Relaxed structures: CoPtNi

A uniaxial stress strained CoPtNi along [100]. Positive strain is tensile. Indices refer to the conventional cell of the ordered crystal (Imm2). The atoms and the rest of the lattice relaxed, so that the only stress is the imposed one.

CoPtNi (Imm2), -0.75% uniaxial strain along [100], spin-polarized, relaxed in PBEsol (VASP):
{"group": "Imm2", "cell": {"a": 2.602, "b": 3.588, "c": 7.753}, "sites": [["Co", "2a", 0, 0, 0.6622], ["Ni", "2a", 0, 0, 0.0051], ["Pt", "2a", 0, 0, 0.3327]]}

CoPtNi (Imm2), +0.75% uniaxial strain along [100], spin-polarized, relaxed in PBEsol (VASP):
{"group": "Imm2", "cell": {"a": 2.641, "b": 3.559, "c": 7.751}, "sites": [["Co", "2a", 0, 0, 0.6621], ["Ni", "2a", 0, 0, 0.0052], ["Pt", "2a", 0, 0, 0.3328]]}

CoPtNi (Imm2), +1.5% uniaxial strain along [100], spin-polarized, relaxed in PBEsol (VASP):
{"group": "Imm2", "cell": {"a": 2.661, "b": 3.544, "c": 7.75}, "sites": [["Co", "2a", 0, 0, 0.662], ["Ni", "2a", 0, 0, 0.0052], ["Pt", "2a", 0, 0, 0.3328]]}

CoPtNi (Imm2), +1.5% uniaxial strain along [100], other dimensions held, spin-polarized, relaxed in PBEsol (VASP):
{"group": "Imm2", "cell": {"a": 2.661, "b": 3.574, "c": 7.751}, "sites": [["Co", "2a", 0, 0, 0.6625], ["Ni", "2a", 0, 0, 0.0048], ["Pt", "2a", 0, 0, 0.3328]]}
